Tl4Ga4SSe7 (Pm)

Tl4Ga4SSe7 was built from In4Ga4SSe7 (Pm; itself made from GaSe by substitution) by replacing In by Tl.

Method
rev-vdW-DF2: plane-wave DFT (VASP), gave the structure
HSEsol: hybrid DFT (VASP), at the rev-vdW-DF2 geometry
PET-MAD-S 1.6+D3(BJ): machine-learned potential, relaxed for itself

Computing times, on virtual CPUs of a shared Intel Xeon server
Method | k-points | One run
rev-vdW-DF2 (VASP) | 5×9×2 | not given
r2SCAN+D3(BJ) (GPAW) | 5×9×2 | 12 min on 8 CPUs
HSEsol (VASP) | 3×5×1 | not given
PET-MAD-S 1.6+D3(BJ) | n/a | under 1 s on 1 CPU
One run is the wall time to compute the 16-atom cell from scratch, at fixed geometry with those k-points, plus any analysis of its bands, orbitals and charges, which differs between methods.

Spin-orbit coupling is left out of the properties listed below, though the crystal holds Tl. The formation energy's elemental references include the S8 molecule.

Structure
The crystal is monoclinic (Pm). Its primitive cell in extended XYZ format, in Å:
16
Lattice="6.8487 0 -0.005 0 3.9273 0 -0.0115 0 16.3411" pbc="T T T"
S 1.146 0 2.553
Ga -0.009 1.964 14.954
Ga 4.495 1.964 9.979
Ga 3.393 0 14.935
Ga 1.075 0 6.337
Se 4.558 1.964 2.709
Se 4.554 1.964 13.848
Se 5.657 0 5.569
Se 5.743 0 10.781
Se 1.119 0 13.828
Se 2.32 1.964 5.555
Se 2.244 1.964 10.798
Tl 0.001 1.964 1.268
Tl 4.639 1.964 7.27
Tl 3.404 0 1.241
Tl 1.229 0 9.07

Stability
At 0 K, PET-MAD-S 1.6+D3(BJ) finds no imaginary vibration in a supercell of 64 atoms.

Properties
Property | Method and value
Band gap (eV) | HSEsol gives 0.50
Formation energy (eV/atom) | rev-vdW-DF2 gives −0.348, PET-MAD-S 1.6+D3(BJ) gives −0.478
Volume per atom (Å³) | rev-vdW-DF2 gives 27.47, PET-MAD-S 1.6+D3(BJ) gives 27.03
Bulk modulus (GPa) | PET-MAD-S 1.6+D3(BJ) gives 30

r2SCAN+D3(BJ) in the program GPAW disagrees on the band gap, giving 0.25 eV. The hybrid HSE06@PBE in the program GPAW has no result, as it needs a gap in the underlying bands, and they have none.